Computed properties of Ga4SbP4As (R3m)

Ga4SbP4As was modelled from Ga4AlP4As (R3m; itself made from GaP by substitution) by replacing Al by Sb.

We optimised the atoms and lattice with plane-wave PBEsol in VASP, keeping the symmetry. For comparison we relaxed it with the machine-learned potential PET-MAD-S 1.6.

Computing times, on virtual CPUs of a shared server
Method | k-points | One run
PBEsol (VASP) | 10×10×10 | 2.8 min on 6 CPUs
r2SCAN (VASP) | 10×10×10 | 6 min on 8 CPUs
PET-MAD-S 1.6 | n/a | under 1 s on 1 CPU
One run is the wall time to compute the 10-atom cell from scratch, at fixed geometry with those k-points, plus any analysis of its bands, orbitals and charges, which differs between methods.

A machine-learned potential finds that this structure, once disturbed, distorts and gains at least 59 meV per atom. The density of states is a broadened average over interpolated bands, and can be 20% or more from the value at the Fermi level itself. The formation energy's elemental references include orthorhombic P.

Formation energy (eV/atom): PBEsol gives −0.155, PET-MAD-S 1.6 gives −0.268
Volume per atom (Å³): PBEsol gives 22.29, PET-MAD-S 1.6 gives 22.60
Density of states at E_F (states/eV per atom): PBEsol gives 0.30

It has no band gap in PBEsol.

At 0 K, PET-MAD-S 1.6 finds it unstable against strain.

The crystal is trigonal (R3m). Its primitive cell in fractional coordinates:
a, b, c = 3.876, 3.876, 17.275 Å; α, β, γ = 96.44°, 96.44°, 60°
Sb 0.9985 0.9985 0.9955
P 0.9399 0.9399 0.8196
P 0.5458 0.5458 0.6373
P 0.1516 0.1516 0.4548
P 0.3592 0.3592 0.0776
Ga 0.5922 0.5922 0.7767
Ga 0.198 0.198 0.594
Ga 0.8037 0.8037 0.4112
Ga 0.4055 0.4055 0.2165
As 0.7556 0.7556 0.2667